Crystal record: Ta2Ni3Ge (P63/mmc)

The starting structure is Materials Project mp-1218029.

Method
VASP relaxed the atoms and the lattice in PBE, with PBE PAW potentials (Ni_pv, Ge_d, Ta_pv), a 520 eV cutoff, Gaussian smearing of 0.1 eV and 6×6×4 k-points along the computed cell's own vectors. The spins are collinear and spin–orbit coupling is left out, so no moment has an orbital part. An atom's moment is the part within a sphere round it, so the atoms' moments needn't add up to the cell's.

Computing times, on virtual CPUs of a shared server
Method | k-points | Work | Runs | Total CPU time
PBE (VASP) | 6×6×4 | 1 cell of 12 atoms, relaxed | 6 | 3.6 h
A total includes any relaxation, mostly from another method's geometry, and further runs for band edges, spin states, other properties or references, whose cells and meshes can differ.

The PBE formation energy is against the pure elements, each relaxed by the same method, and has no fitted corrections. In a test on known compounds, such values lay typically 0.05 eV per atom from measured enthalpies, and over 0.18 in one case of ten. It doesn't show whether the crystal is stable against other compounds.

Results
Property | Method and value
Net spin moment of the 12-atom cell | PBE gives 0.03 μB
Formation energy | PBE gives −0.329 eV/atom
Volume | PBE gives 13.42 Å³ per atom

In PBE the state given has no atom with a moment of 0.1 μB or more, and no gap or one of under 0.1 eV. Its spins started with sizes of 1.5 μB on Ni. The crystal was first relaxed from a start with parallel spins, and two other patterns of signs were then tried at that geometry. Both ended with much the same moments as the first. An order that wasn't tried may lie lower. The relaxation kept the symmetry of the atoms and their starting spins. Any distortions of under 0.02 Å were then averaged out.

Structure
The crystal is hexagonal (P63/mmc). Its 12-atom cell in extended XYZ format, in Å:
12
Lattice="4.8957 0 0 -2.4478 4.2398 0 0 0 7.7594" pbc="T T T"
Ni 0 1.453 5.82
Ni 1.189 3.513 5.82
Ni -1.189 3.513 5.82
Ni 2.448 2.787 1.94
Ni 1.259 0.727 1.94
Ni 3.637 0.727 1.94
Ge 0 0 0
Ge 0 0 3.88
Ta 2.448 1.413 7.307
Ta 0 2.827 0.452
Ta 0 2.827 3.427
Ta 2.448 1.413 4.332

Spin moments in μB, in the same order of atoms:
PBE: 0.00 0.00 0.00 0.00 0.00 0.00 0.00 0.00 0.00 0.00 0.00 0.00